Relaxed structures from a DFT study of interstitial H in Si2ON2 (Cmc21)

They can include metastable forms and reference structures, such as a clean host or a free molecule. Learned potentials proposed many of the starting structures, and made any amorphous part.

A periodic cell (HN64O32Si64, atomic moments summing to 0.5 μB), relaxed in r2SCAN:
161
Lattice="-8.8846 0 9.712 8.8846 0 9.712 -8.8846 11.0019 0" pbc="T T T"
N -6.388 7.57 0.754
Si -2.872 1.923 2.429
Si -1.578 4.684 2.432
Si -6.021 7.421 2.427
Si -7.307 10.173 2.429
H 0.019 2.065 2.488
O -4.449 7.101 2.671
O -8.884 9.871 2.67
N -1.968 0.671 3.191
N 1.97 0.67 3.193
N -2.494 3.432 3.183
N -6.945 6.181 3.184
N -6.395 8.926 3.186
Si -1.576 0.824 4.858
Si 1.577 0.824 4.859
Si -6.013 3.579 4.855
Si -2.865 3.58 4.857
Si -7.311 6.328 4.858
Si -1.574 6.333 4.854
Si -11.752 9.079 4.858
Si -6.017 9.079 4.858
O 0 1.141 5.092
O -4.439 3.901 5.098
O -8.884 6.651 5.103
O -4.445 9.403 5.1
N -6.384 2.069 5.61
N -2.493 2.07 5.612
N 2.494 2.071 5.613
N -6.94 4.818 5.612
N -1.943 4.823 5.611
N -6.386 7.568 5.613
N -2.498 7.572 5.611
N -10.827 10.318 5.616
N -6.942 10.318 5.616
Si -6.011 1.922 7.282
Si -2.865 1.924 7.285
Si 2.866 1.924 7.285
Si -7.312 4.672 7.285
Si -1.573 4.675 7.283
Si 1.572 4.675 7.283
Si -11.754 7.423 7.285
Si -6.015 7.423 7.286
Si -2.87 7.426 7.284
Si -10.457 10.172 7.287
Si -7.312 10.172 7.287
Si -1.574 10.174 7.282
O -4.438 1.6 7.526
O 4.439 1.6 7.526
O -8.885 4.348 7.528
O -0.001 4.35 7.528
O -4.442 7.1 7.529
O -8.885 9.848 7.532
N -6.932 0.679 8.037
N -1.941 0.682 8.039
N 1.942 0.682 8.04
N -6.386 3.431 8.039
N -2.498 3.434 8.039
N 2.497 3.434 8.039
N -10.828 6.182 8.04
N -6.941 6.181 8.041
N -1.943 6.185 8.037
N 1.943 6.184 8.038
N -11.383 8.932 8.041
N -6.386 8.932 8.041
N -2.499 8.934 8.04
Si -7.307 0.825 9.707
Si -1.572 0.828 9.712
Si 1.572 0.828 9.713
Si 7.308 0.825 9.706
Si -11.752 3.578 9.713
Si -6.017 3.578 9.713
Si -2.869 3.58 9.712
Si 2.87 3.579 9.711
Si -10.458 6.33 9.713
Si -7.311 6.33 9.714
Si -1.572 6.329 9.71
Si 1.573 6.329 9.71
Si -14.899 9.08 9.713
Si -11.754 9.079 9.714
Si -6.015 9.079 9.713
Si -2.87 9.08 9.713
O -8.884 1.135 9.92
O 0 1.153 9.958
O -4.443 3.9 9.957
O 4.443 3.899 9.957
O -8.884 6.653 9.957
O 0 6.653 9.956
O -13.327 9.403 9.958
O -4.442 9.402 9.958
N -6.39 2.068 10.469
N -2.496 2.07 10.465
N 2.497 2.07 10.465
N 6.391 2.068 10.468
N -10.829 4.82 10.47
N -6.941 4.819 10.47
N -1.944 4.821 10.466
N 1.944 4.82 10.466
N -11.385 7.569 10.468
N -6.383 7.569 10.469
N -2.495 7.571 10.466
N -15.823 10.32 10.469
N -10.828 10.32 10.467
N -6.942 10.319 10.467
N -1.946 10.321 10.469
Si -6.012 1.923 12.141
Si -2.864 1.926 12.138
Si 2.865 1.925 12.139
Si -7.308 4.684 12.145
Si -1.572 4.673 12.139
Si 1.572 4.673 12.139
Si -11.762 7.429 12.141
Si -6.007 7.429 12.141
Si -2.863 7.422 12.139
Si -10.458 10.176 12.14
Si -7.312 10.175 12.14
Si -1.577 10.173 12.142
O -4.437 1.608 12.38
O 4.437 1.608 12.38
O 0 4.347 12.382
O -8.885 4.411 12.4
O -4.435 7.101 12.383
O -8.885 9.852 12.385
N -1.942 0.684 12.895
N 1.942 0.684 12.895
N -6.392 3.433 12.895
N -2.498 3.435 12.895
N 2.498 3.435 12.895
N -10.846 6.188 12.898
N -6.923 6.188 12.898
N -1.938 6.182 12.896
N -11.389 8.938 12.894
N -6.381 8.938 12.894
N -2.49 8.926 12.899
Si -1.573 0.829 14.568
Si 1.573 0.829 14.569
Si -6.019 3.58 14.569
Si -2.871 3.579 14.567
Si -7.311 6.332 14.566
Si -1.572 6.328 14.57
Si -11.756 9.081 14.568
Si -6.013 9.081 14.568
O 0 1.153 14.812
O -4.445 3.901 14.81
O -8.884 6.655 14.811
O -4.44 9.403 14.813
N -2.5 2.07 15.322
N -6.942 4.822 15.323
N -1.945 4.819 15.324
N -6.385 7.572 15.324
N -2.498 7.568 15.324
N -10.829 10.32 15.321
N -6.94 10.32 15.321
Si -2.873 1.923 16.993
Si -1.573 4.672 16.997
Si -6.015 7.425 16.996
Si -7.311 10.174 16.994
O -4.442 7.099 17.241
O -8.885 9.852 17.237
N -1.953 0.68 17.748
N -2.499 3.431 17.752
N -6.386 8.934 17.752

A periodic cell (HN64O32Si64, charge +1), relaxed in r2SCAN:
161
Lattice="-8.8846 0 9.712 8.8846 0 9.712 -8.8846 11.0019 0" pbc="T T T"
N -6.38 7.564 0.752
Si -2.922 1.996 2.381
Si -6.004 7.413 2.423
Si -7.278 10.165 2.424
O -4.433 7.089 2.666
O -8.869 9.847 2.661
H -0.863 1.2 2.836
N -1.766 0.769 3.127
N 1.93 0.687 3.177
N -2.507 3.447 3.174
N -6.93 6.176 3.181
N -6.374 8.926 3.183
Si -1.565 6.336 4.849
Si -1.548 0.842 4.946
Si 1.607 0.824 4.863
Si -6.021 3.573 4.858
Si -2.878 3.599 4.857
Si -7.309 6.326 4.852
Si -11.771 9.072 4.862
Si -6.006 9.07 4.859
O 0.02 1.169 5.094
O -4.446 3.902 5.102
O -8.88 6.663 5.093
O -4.439 9.407 5.102
N -6.387 2.064 5.611
N -2.516 2.072 5.603
N 2.519 2.065 5.612
N -6.946 4.814 5.606
N -1.937 4.821 5.601
N -6.38 7.563 5.609
N -2.497 7.571 5.601
N -10.835 10.325 5.598
N -6.939 10.314 5.607
Si -6.026 1.92 7.286
Si -2.886 1.928 7.295
Si 2.879 1.919 7.29
Si -7.313 4.672 7.281
Si -1.57 4.675 7.281
Si 1.573 4.667 7.286
Si -11.757 7.424 7.28
Si -6.013 7.419 7.283
Si -2.87 7.423 7.272
Si -10.461 10.175 7.291
Si -7.31 10.17 7.284
Si -1.571 10.173 7.272
O -4.452 1.59 7.528
O 4.451 1.596 7.534
O -8.885 4.348 7.524
O -0.001 4.34 7.526
O -4.439 7.097 7.527
O -8.889 9.854 7.508
N -6.961 0.684 8.042
N -1.938 0.692 8.029
N 1.949 0.677 8.037
N -6.389 3.431 8.036
N -2.51 3.439 8.031
N 2.501 3.427 8.043
N -10.822 6.189 8.029
N -6.938 6.179 8.037
N -1.938 6.188 8.03
N 1.946 6.176 8.038
N -11.391 8.939 8.029
N -6.391 8.928 8.038
N -2.508 8.939 8.026
Si -7.309 0.825 9.717
Si -1.564 0.838 9.71
Si 1.579 0.824 9.712
Si 7.313 0.829 9.69
Si -11.752 3.602 9.686
Si -6.017 3.581 9.708
Si -2.872 3.587 9.71
Si 2.873 3.573 9.715
Si -10.45 6.342 9.7
Si -7.311 6.327 9.708
Si -1.566 6.334 9.703
Si 1.576 6.324 9.711
Si -14.893 9.072 9.707
Si -11.754 9.087 9.707
Si -6.025 9.076 9.711
Si -2.89 9.074 9.69
O -8.891 1.135 10.011
O 0.009 1.164 9.951
O -4.446 3.905 9.955
O 4.448 3.9 9.964
O -8.88 6.659 9.954
O 0.004 6.657 9.958
O -13.325 9.409 9.954
O -4.451 9.408 9.955
N -6.389 2.07 10.466
N -2.499 2.076 10.459
N 2.524 2.054 10.472
N 6.39 2.08 10.451
N -10.822 4.827 10.455
N -6.947 4.816 10.465
N -1.943 4.829 10.461
N 1.945 4.811 10.466
N -11.379 7.576 10.457
N -6.384 7.565 10.466
N -2.492 7.582 10.463
N -15.817 10.316 10.466
N -10.823 10.327 10.456
N -6.948 10.315 10.468
N -1.959 10.324 10.454
Si -6.009 1.929 12.136
Si -2.868 1.929 12.133
Si 2.868 1.902 12.149
Si -10.449 4.694 12.125
Si -7.312 4.669 12.138
Si -1.565 4.679 12.133
Si 1.579 4.667 12.139
Si -11.75 7.431 12.13
Si -6.023 7.42 12.14
Si -2.883 7.42 12.129
Si -1.545 10.09 12.086
Si -10.459 10.181 12.133
Si -7.319 10.167 12.141
O 4.461 1.53 12.416
O -4.442 1.598 12.382
O -8.889 4.322 12.381
O 0.006 4.348 12.385
O -4.447 7.103 12.388
O -8.89 9.848 12.384
N -1.941 0.689 12.887
N 1.944 0.672 12.901
N -6.388 3.43 12.898
N -2.5 3.443 12.884
N 2.518 3.422 12.889
N -10.815 6.191 12.885
N -6.946 6.176 12.893
N -1.935 6.2 12.883
N -11.389 8.94 12.884
N -6.393 8.928 12.896
N -2.523 8.961 12.889
Si -1.572 0.832 14.559
Si 1.568 0.822 14.573
Si -6.008 3.582 14.569
Si -2.867 3.586 14.558
Si -7.31 6.323 14.568
Si -1.565 6.335 14.558
Si -11.753 9.083 14.559
Si -6.026 9.076 14.569
O -0.001 1.155 14.811
O -4.438 3.912 14.807
O -8.88 6.653 14.814
O -4.449 9.412 14.809
N -2.499 2.074 15.313
N -6.941 4.813 15.325
N -1.939 4.828 15.31
N -6.383 7.563 15.321
N -2.497 7.575 15.316
N -10.828 10.323 15.315
N -6.948 10.315 15.329
Si -2.867 1.931 16.982
Si -1.566 4.681 16.981
Si -6.016 7.418 16.994
Si -7.318 10.168 17.001
O -4.441 7.096 17.235
O -8.89 9.843 17.248
N -1.932 0.691 17.74
N -2.497 3.442 17.736
N -6.386 8.929 17.75

A periodic cell (HN32O16Si32, charge +1), relaxed in r2SCAN:
81
Lattice="8.8846 -5.5009 0 -8.8846 -5.5009 0 0 -5.5009 -9.712" pbc="T T T"
Si -7.312 -10.192 -9.71
Si 1.591 -10.233 -9.708
Si 7.331 -10.173 -9.707
Si 2.797 -7.458 -9.708
Si -2.867 -7.395 -9.703
O 0.008 -15.336 -9.458
O -4.498 -12.645 -9.459
O 4.447 -12.615 -9.455
O -0.007 -10.025 -9.417
N 2.515 -14.469 -8.956
N 1.985 -11.721 -8.952
N -2.471 -14.423 -8.932
N -6.97 -11.704 -8.946
N 6.938 -11.666 -8.941
N -2.261 -11.569 -8.873
N 2.446 -8.959 -8.944
N -2.466 -8.896 -8.928
H -3.19 -11.181 -8.644
Si 1.575 -11.861 -7.297
Si -6.018 -9.105 -7.279
Si 2.84 -9.107 -7.274
Si 5.999 -9.08 -7.261
Si -1.577 -6.308 -7.266
Si 1.56 -6.349 -7.268
O -0.035 -12.177 -7.204
Si -1.599 -11.82 -7.195
Si -2.861 -9.035 -7.248
O -4.428 -9.419 -7.068
O 4.425 -9.408 -7.062
O -0.015 -6.654 -7.016
N -2.53 -13.064 -6.502
N 2.466 -13.105 -6.516
N 1.922 -10.357 -6.522
N -6.929 -10.347 -6.517
N -1.947 -10.301 -6.5
N 6.935 -10.302 -6.511
N 2.476 -7.599 -6.519
N -2.513 -7.538 -6.505
Si -1.58 -10.158 -4.822
Si 1.563 -10.2 -4.846
Si -6.034 -7.445 -4.844
Si -2.891 -7.4 -4.833
Si 2.847 -7.447 -4.847
Si 5.984 -7.416 -4.823
Si -1.572 -4.659 -4.84
Si 1.57 -4.695 -4.846
O -0.005 -9.853 -4.593
O -4.465 -7.093 -4.599
O 4.415 -7.098 -4.592
O 0.001 -4.342 -4.6
N -1.965 -11.673 -4.088
N 1.911 -11.715 -4.097
N -6.375 -8.964 -4.094
N 2.502 -8.967 -4.1
N -2.509 -8.916 -4.088
N 6.381 -8.925 -4.085
N -1.958 -6.167 -4.082
N 1.913 -6.213 -4.095
Si -2.878 -9.091 -2.425
Si 2.862 -9.109 -2.426
Si 1.567 -6.358 -2.421
Si -7.333 -6.35 -2.424
Si -1.569 -6.322 -2.422
Si 7.302 -6.331 -2.419
Si -2.889 -3.572 -2.422
Si 2.86 -3.6 -2.421
O -0.02 -12.169 -2.164
O 4.437 -9.429 -2.161
O -4.446 -9.394 -2.144
O -0.01 -6.663 -2.143
N -1.947 -10.319 -1.662
N 1.938 -10.346 -1.669
N -6.422 -7.598 -1.667
N -2.494 -7.571 -1.666
N 2.496 -7.598 -1.671
N 6.377 -7.57 -1.66
N -1.947 -4.81 -1.662
N 1.941 -4.846 -1.668
Si -2.955 -7.515 -0.036
Si 2.884 -7.462 -0.003
Si -1.572 -4.594 -0.022

A periodic cell (HN32O16Si32, charge -1), relaxed in r2SCAN:
81
Lattice="8.8846 -5.5009 0 -8.8846 -5.5009 0 0 -5.5009 -9.712" pbc="T T T"
Si -1.551 -10.199 -9.696
Si 1.623 -10.181 -9.708
Si 7.295 -10.162 -9.709
Si -2.843 -7.434 -9.702
O -0.001 -15.358 -9.484
O 4.46 -12.645 -9.461
O 0.037 -9.893 -9.469
N 2.5 -14.454 -8.961
N -2.55 -14.446 -9.006
N -6.935 -11.707 -8.957
N 1.99 -11.693 -8.961
N 6.947 -11.683 -8.969
N 2.581 -8.943 -8.962
N -1.98 -11.692 -8.931
N -2.452 -8.937 -8.949
H 4.731 -7.83 -7.833
Si -1.569 -11.852 -7.263
Si 1.581 -11.831 -7.296
Si -5.998 -9.093 -7.29
Si -2.839 -9.071 -7.28
Si 2.928 -9.112 -7.264
Si 5.761 -8.933 -7.345
Si 1.567 -6.353 -7.285
Si -1.604 -6.257 -7.28
O 0.014 -12.167 -7.095
O -4.42 -9.404 -7.058
O -0.018 -6.606 -7.038
O 4.38 -9.728 -6.809
N 6.883 -10.254 -6.576
N 2.505 -13.08 -6.539
N -6.908 -10.344 -6.537
N -1.924 -10.317 -6.521
N 1.877 -10.313 -6.549
N -2.496 -7.552 -6.536
N 2.471 -7.605 -6.519
N -2.374 -13.101 -6.44
Si 1.559 -10.179 -4.871
Si -6.017 -7.432 -4.866
Si -2.868 -7.404 -4.865
Si 2.876 -7.447 -4.862
Si 1.571 -4.688 -4.874
Si -1.596 -4.644 -4.923
Si -1.58 -10.169 -4.846
Si 6.044 -7.435 -4.834
O -0.002 -4.369 -4.656
O -0.007 -9.858 -4.575
O -4.448 -7.11 -4.603
O 4.451 -7.135 -4.637
N -1.978 -11.66 -4.077
N 1.934 -11.695 -4.116
N 2.493 -8.951 -4.098
N -6.395 -8.945 -4.117
N -2.492 -8.916 -4.11
N 6.411 -8.931 -4.067
N -1.949 -6.158 -4.12
N 1.972 -6.189 -4.106
Si -1.55 -6.319 -2.452
Si -2.852 -9.055 -2.432
Si 2.878 -9.107 -2.431
Si -7.341 -6.34 -2.446
Si 1.604 -6.339 -2.436
Si 7.282 -6.317 -2.419
Si -2.854 -3.593 -2.413
Si 2.861 -3.58 -2.445
O -0.029 -12.132 -2.199
O 4.452 -9.423 -2.182
O -4.439 -9.339 -2.206
O 0.028 -6.633 -2.219
N -1.967 -10.319 -1.671
N 1.952 -10.346 -1.674
N -6.494 -7.615 -1.687
N -2.416 -7.576 -1.685
N 2.509 -7.592 -1.676
N 6.386 -7.577 -1.665
N -1.925 -4.827 -1.657
N 1.991 -4.845 -1.671
O -4.462 -6.954 -0.14
Si -2.906 -7.418 -0.021
Si 2.888 -7.447 -0.003
Si -7.315 -4.694 0
Si 2.879 -1.922 -0.043

A periodic cell (HN32O16Si32, atomic moments summing to 0.5 μB), relaxed in r2SCAN:
81
Lattice="8.8846 -5.5009 0 -8.8846 -5.5009 0 0 -5.5009 -9.712" pbc="T T T"
H -4.466 -10.294 -9.646
O 0.003 -15.353 -9.479
O -4.443 -12.652 -9.456
O 4.442 -12.611 -9.479
O -0.005 -9.852 -9.48
N -2.478 -14.419 -8.955
N -6.93 -11.664 -8.958
N -1.957 -11.666 -8.959
N 1.955 -11.662 -8.957
N 6.93 -11.664 -8.958
N 2.475 -8.916 -8.956
N 2.463 -14.4 -8.948
N -2.467 -8.902 -8.947
Si -1.577 -11.811 -7.288
Si 1.573 -11.81 -7.287
Si -6.021 -9.055 -7.284
Si -2.867 -9.057 -7.284
Si 2.865 -9.061 -7.289
Si 6.017 -9.063 -7.288
Si -1.576 -6.31 -7.287
Si 1.575 -6.309 -7.287
O 4.441 -9.38 -7.051
O -0.002 -12.129 -7.049
O -4.444 -9.371 -7.049
O 0 -6.629 -7.048
N -2.494 -13.055 -6.533
N 2.492 -13.049 -6.526
N -6.934 -10.303 -6.53
N -1.954 -10.305 -6.529
N 1.947 -10.302 -6.53
N 6.935 -10.304 -6.529
N -2.494 -7.55 -6.527
N 2.492 -7.553 -6.532
Si -1.579 -10.156 -4.859
Si 1.569 -10.156 -4.861
Si -6.016 -7.402 -4.856
Si -2.87 -7.404 -4.857
Si 2.867 -7.404 -4.862
Si 6.016 -7.406 -4.862
Si -1.571 -4.656 -4.86
Si 1.577 -4.654 -4.859
O -0.005 -9.835 -4.618
O -4.443 -7.078 -4.612
O 4.442 -7.088 -4.621
O 0.003 -4.334 -4.617
N -1.951 -11.664 -4.104
N 1.946 -11.662 -4.102
N -6.388 -8.912 -4.103
N -2.499 -8.914 -4.102
N 2.485 -8.911 -4.108
N 6.396 -8.912 -4.107
N -1.947 -6.163 -4.103
N 1.95 -6.162 -4.103
Si -2.87 -9.062 -2.43
Si 2.864 -9.056 -2.439
Si -7.31 -6.308 -2.431
Si -1.576 -6.309 -2.431
Si 1.572 -6.309 -2.433
Si 7.311 -6.31 -2.433
Si -2.866 -3.557 -2.439
Si 2.868 -3.559 -2.431
O 0.001 -12.131 -2.191
O -4.444 -9.382 -2.184
O 4.441 -9.363 -2.223
O -0.002 -6.629 -2.191
N -1.949 -10.303 -1.676
N 1.952 -10.301 -1.677
N -6.391 -7.551 -1.674
N -2.494 -7.553 -1.674
N 2.488 -7.552 -1.676
N 6.396 -7.554 -1.676
N -1.955 -4.802 -1.676
N 1.946 -4.801 -1.677
Si -2.864 -7.417 -0.002
Si 2.864 -7.406 -0.005
Si -7.305 -4.657 -0.005
Si -1.581 -4.659 -0.004
Si 1.569 -4.659 -0.005
Si 7.314 -4.66 -0.005
Si -2.865 -1.907 -0.005
Si 2.862 -1.914 -0.002

A periodic cell (HN32O16Si32, charge +1), relaxed in HSE06:
81
Lattice="8.8846 -5.5009 0 -8.8846 -5.5009 0 0 -5.5009 -9.712" pbc="T T T"
Si 2.876 -12.941 -9.707
Si -7.309 -10.182 -9.708
Si 1.57 -10.19 -9.701
Si 2.85 -7.431 -9.707
O 0.005 -15.337 -9.473
O -4.462 -12.604 -9.466
O 4.447 -12.611 -9.457
O -0.007 -9.879 -9.413
N -2.494 -14.417 -8.959
N -1.968 -11.678 -8.967
N 6.937 -11.665 -8.968
N -2.487 -8.916 -8.969
N 2.519 -14.454 -8.945
N -6.956 -11.692 -8.948
N 1.957 -11.698 -8.949
N 2.483 -8.941 -8.95
Si -1.544 -11.914 -7.337
Si 1.607 -11.855 -7.282
Si -6.01 -9.114 -7.273
Si 2.86 -9.084 -7.282
Si 5.997 -9.075 -7.293
Si -2.92 -9.01 -7.329
Si -1.575 -6.302 -7.297
Si 1.56 -6.344 -7.277
O 0.016 -12.165 -7.05
O -4.42 -9.478 -7.008
O 4.434 -9.398 -7.037
O -0.017 -6.667 -7.036
H -0.854 -9.801 -6.87
N -1.762 -10.233 -6.587
N 2.521 -13.097 -6.523
N -2.521 -13.043 -6.534
N -6.938 -10.342 -6.518
N 1.935 -10.334 -6.527
N 6.938 -10.301 -6.535
N -2.515 -7.552 -6.54
N 2.476 -7.587 -6.517
Si -2.882 -7.406 -4.857
Si 5.998 -7.426 -4.852
Si -1.57 -4.666 -4.86
Si -1.552 -10.158 -4.771
Si 1.6 -10.186 -4.845
Si -6.018 -7.441 -4.842
Si 2.86 -7.429 -4.848
Si 1.567 -4.688 -4.846
O 0.015 -9.838 -4.624
O -4.448 -7.106 -4.604
O 4.435 -7.094 -4.62
O -0.002 -4.351 -4.615
N -1.958 -11.673 -4.113
N 1.941 -11.697 -4.097
N -6.393 -8.947 -4.093
N -2.515 -8.928 -4.107
N 2.508 -8.943 -4.094
N 6.388 -8.925 -4.106
N -1.947 -6.177 -4.109
N 1.936 -6.194 -4.088
Si -2.896 -9.077 -2.422
Si 2.874 -9.092 -2.419
Si -7.315 -6.34 -2.422
Si -1.573 -6.332 -2.436
Si 1.564 -6.348 -2.416
Si 7.308 -6.326 -2.426
Si -2.873 -3.579 -2.434
Si 2.85 -3.594 -2.418
O -0.009 -12.148 -2.2
O -4.459 -9.414 -2.18
O 4.448 -9.409 -2.179
O -0.011 -6.672 -2.179
N -1.947 -10.312 -1.683
N 1.952 -10.336 -1.667
N -6.408 -7.588 -1.664
N -2.519 -7.564 -1.685
N 2.494 -7.587 -1.662
N 6.381 -7.565 -1.685
N -1.935 -4.815 -1.682
N 1.925 -4.835 -1.662
Si -2.9 -7.423 -0.017
Si -1.573 -4.672 -0.018
Si 7.32 -4.653 -0.01
Si -2.869 -1.899 -0.019

A periodic cell (HN32O16Si32, net moment 1 μB), relaxed in HSE06:
81
Lattice="8.8846 -5.5009 0 -8.8846 -5.5009 0 0 -5.5009 -9.712" pbc="T T T"
O 0.001 -15.395 -9.51
O -4.44 -12.627 -9.477
O 4.442 -12.626 -9.478
O 0.001 -9.874 -9.471
N 2.487 -14.452 -8.96
N -2.483 -14.45 -8.959
N -6.927 -11.7 -8.959
N -1.952 -11.698 -8.957
N 1.953 -11.7 -8.957
N 6.928 -11.698 -8.959
N 2.492 -8.95 -8.96
N -2.49 -8.949 -8.959
Si -1.577 -11.836 -7.286
Si 1.579 -11.838 -7.286
Si -6.02 -9.095 -7.289
Si -2.873 -9.091 -7.289
Si 2.875 -9.093 -7.289
Si 6.022 -9.093 -7.288
Si -1.576 -6.344 -7.289
Si 1.576 -6.346 -7.289
H 0.023 -14.46 -7.218
O -4.445 -9.399 -7.053
O 4.447 -9.399 -7.053
O 0 -6.64 -7.053
O 0.001 -12.099 -7.03
N -2.481 -13.09 -6.53
N 2.483 -13.091 -6.529
N -6.901 -10.356 -6.518
N 6.905 -10.354 -6.518
N -1.968 -10.337 -6.526
N 1.971 -10.339 -6.527
N -2.483 -7.591 -6.528
N 2.483 -7.593 -6.528
Si -1.573 -10.191 -4.86
Si 1.575 -10.192 -4.861
Si -6.015 -7.444 -4.859
Si -2.869 -7.443 -4.859
Si 2.871 -7.444 -4.859
Si 6.018 -7.443 -4.86
Si -1.574 -4.696 -4.856
Si 1.577 -4.698 -4.856
O 0.001 -9.876 -4.626
O -4.442 -7.126 -4.623
O 4.444 -7.127 -4.624
O 0.002 -4.384 -4.623
N -1.953 -11.697 -4.103
N 1.954 -11.699 -4.103
N -6.397 -8.949 -4.101
N -2.489 -8.948 -4.101
N 2.492 -8.949 -4.101
N 6.401 -8.947 -4.1
N -1.953 -6.2 -4.098
N 1.955 -6.202 -4.097
Si -2.873 -9.096 -2.432
Si 2.876 -9.097 -2.433
Si -7.311 -6.347 -2.434
Si -1.571 -6.348 -2.428
Si 1.572 -6.349 -2.428
Si 7.313 -6.346 -2.434
Si -2.865 -3.595 -2.431
Si 2.867 -3.597 -2.431
O 0.001 -12.162 -2.195
O -4.445 -9.416 -2.192
O 4.448 -9.415 -2.192
O 0 -6.672 -2.186
N -1.958 -10.342 -1.678
N 1.961 -10.344 -1.678
N -6.396 -7.592 -1.674
N -2.491 -7.591 -1.673
N 2.492 -7.593 -1.673
N 6.397 -7.59 -1.674
N -1.947 -4.84 -1.673
N 1.949 -4.842 -1.674
Si -2.868 -7.443 -0.003
Si 2.869 -7.445 -0.003
Si -7.308 -4.697 -0.011
Si -1.57 -4.691 -0.002
Si 1.572 -4.693 -0.003
Si 7.31 -4.695 -0.011
Si -2.87 -1.942 -0.005
Si 2.872 -1.943 -0.005

A periodic cell (HN32O16Si32, charge -1), relaxed in HSE06:
81
Lattice="8.8846 -5.5009 0 -8.8846 -5.5009 0 0 -5.5009 -9.712" pbc="T T T"
Si -1.582 -10.177 -9.696
Si 7.353 -10.211 -9.693
Si -2.875 -7.431 -9.695
Si -2.821 -12.983 -9.624
O 0.023 -15.353 -9.494
O 4.44 -12.582 -9.48
O -0.02 -9.829 -9.486
O -4.335 -12.936 -9.1
N 2.481 -14.391 -8.972
N 1.95 -11.617 -8.973
N 2.476 -8.809 -9.018
N -2.368 -14.473 -8.897
N -6.988 -11.652 -8.931
N -1.918 -11.688 -8.935
N 6.957 -11.714 -8.931
N -2.522 -8.944 -8.937
Si 2.875 -9.006 -7.377
Si -1.565 -11.832 -7.26
Si 1.587 -11.769 -7.303
Si -6.052 -9.054 -7.297
Si -2.904 -9.093 -7.269
Si 6.009 -9.093 -7.268
Si 1.546 -6.314 -7.289
Si -1.585 -6.347 -7.249
O 0.016 -12.103 -7.026
O -4.481 -9.394 -7.038
O 4.433 -9.396 -7.046
O -0.019 -6.651 -6.974
N 1.952 -10.257 -6.563
N -2.464 -13.092 -6.502
N 2.492 -13.034 -6.547
N 6.895 -10.352 -6.488
N -6.985 -10.287 -6.534
N -1.992 -10.335 -6.505
N -2.513 -7.593 -6.503
N 2.5 -7.53 -6.536
Si 1.563 -10.137 -4.896
Si -6.044 -7.403 -4.866
Si 2.856 -7.398 -4.871
Si 1.546 -4.657 -4.861
Si -1.592 -10.17 -4.84
Si -2.895 -7.434 -4.832
Si 6.007 -7.427 -4.845
Si -1.603 -4.688 -4.827
O -0.019 -9.837 -4.646
O -4.466 -7.11 -4.612
O 4.436 -7.095 -4.619
O -0.031 -4.366 -4.595
N -1.966 -11.679 -4.083
N 1.924 -11.646 -4.136
N -6.421 -8.913 -4.12
N -2.507 -8.933 -4.063
N 2.465 -8.897 -4.114
N 6.373 -8.933 -4.078
N -1.99 -6.19 -4.062
N 1.933 -6.16 -4.101
Si -7.316 -6.312 -2.454
Si -2.901 -9.095 -2.391
Si 2.824 -9.048 -2.441
Si -1.615 -6.343 -2.39
Si 1.543 -6.298 -2.426
Si 7.304 -6.338 -2.416
Si -2.9 -3.581 -2.41
Si 2.833 -3.549 -2.434
O -0.009 -12.152 -2.214
O -4.476 -9.419 -2.205
O 4.403 -9.347 -2.209
O -0.032 -6.645 -2.187
N 1.859 -10.269 -1.723
N -6.4 -7.554 -1.72
N 6.394 -7.585 -1.651
N 2.475 -7.536 -1.676
N 1.903 -4.789 -1.687
N -1.972 -10.342 -1.644
N -2.529 -7.589 -1.613
N -1.995 -4.832 -1.649
H -5.145 -5.856 -0.669
Si -5.801 -7.107 -0.099
Si 2.854 -7.376 -0.006
Si -7.289 -4.667 -0.017
Si 1.582 -4.565 -0.002

A periodic cell (HN32O16Si32, charge -1), relaxed in HSE06:
81
Lattice="8.8846 -5.5009 0 -8.8846 -5.5009 0 0 -5.5009 -9.712" pbc="T T T"
Si -2.884 -12.935 -9.696
Si 2.889 -12.932 -9.694
Si -1.577 -10.178 -9.699
Si 1.581 -10.175 -9.7
Si -2.831 -7.407 -9.692
Si 2.836 -7.402 -9.692
O -4.461 -12.603 -9.472
O 4.467 -12.603 -9.473
O 0.002 -9.883 -9.463
N -7.024 -11.686 -8.969
N 7.028 -11.688 -8.969
N -2.482 -8.927 -8.95
N 2.485 -8.922 -8.953
N -2.493 -14.445 -8.941
N 2.493 -14.443 -8.945
N -1.965 -11.684 -8.945
N 1.972 -11.679 -8.946
H 0.011 -5.302 -7.767
Si -1.577 -11.82 -7.275
Si 1.586 -11.818 -7.275
Si -6.023 -9.1 -7.267
Si 6.024 -9.104 -7.264
Si -2.864 -9.029 -7.272
Si 2.862 -9.022 -7.273
Si -1.349 -6.298 -7.286
Si 1.334 -6.283 -7.289
O 0.005 -12.125 -7.053
O -4.438 -9.384 -7.045
O 4.438 -9.378 -7.042
O -0.004 -7.117 -6.728
N -2.514 -7.507 -6.567
N 2.506 -7.503 -6.569
N -2.481 -13.078 -6.525
N 2.491 -13.074 -6.521
N -6.922 -10.332 -6.486
N -1.954 -10.306 -6.529
N 1.957 -10.304 -6.53
N 6.926 -10.34 -6.486
Si -1.575 -10.158 -4.861
Si 1.577 -10.155 -4.861
Si -6.013 -7.414 -4.854
Si -2.864 -7.401 -4.898
Si 2.863 -7.394 -4.903
Si 6.015 -7.417 -4.859
Si -1.577 -4.673 -4.837
Si 1.577 -4.671 -4.839
O 0.001 -9.869 -4.602
O -4.441 -7.106 -4.612
O 4.443 -7.105 -4.621
O 0 -4.37 -4.584
N -1.958 -11.668 -4.104
N 1.961 -11.664 -4.102
N -6.409 -8.91 -4.085
N -2.491 -8.91 -4.109
N 2.493 -8.904 -4.113
N 6.407 -8.912 -4.085
N -1.965 -6.174 -4.08
N 1.968 -6.169 -4.077
Si -2.882 -9.067 -2.441
Si 2.884 -9.061 -2.446
Si -7.299 -6.311 -2.43
Si -1.577 -6.332 -2.419
Si 1.58 -6.33 -2.417
Si 7.305 -6.314 -2.433
Si -2.85 -3.567 -2.419
Si 2.854 -3.564 -2.42
O 0.003 -12.097 -2.206
O -4.456 -9.373 -2.201
O 4.458 -9.369 -2.201
O 0.001 -6.643 -2.184
N -2.008 -10.33 -1.676
N 2.009 -10.323 -1.681
N -6.41 -7.567 -1.66
N -2.497 -7.574 -1.657
N 2.503 -7.57 -1.655
N 6.418 -7.57 -1.66
N -1.948 -4.822 -1.659
N 1.95 -4.819 -1.661
O 0.001 -9.703 -0.008
Si -7.329 -4.662 -0.023
Si 7.332 -4.661 -0.019
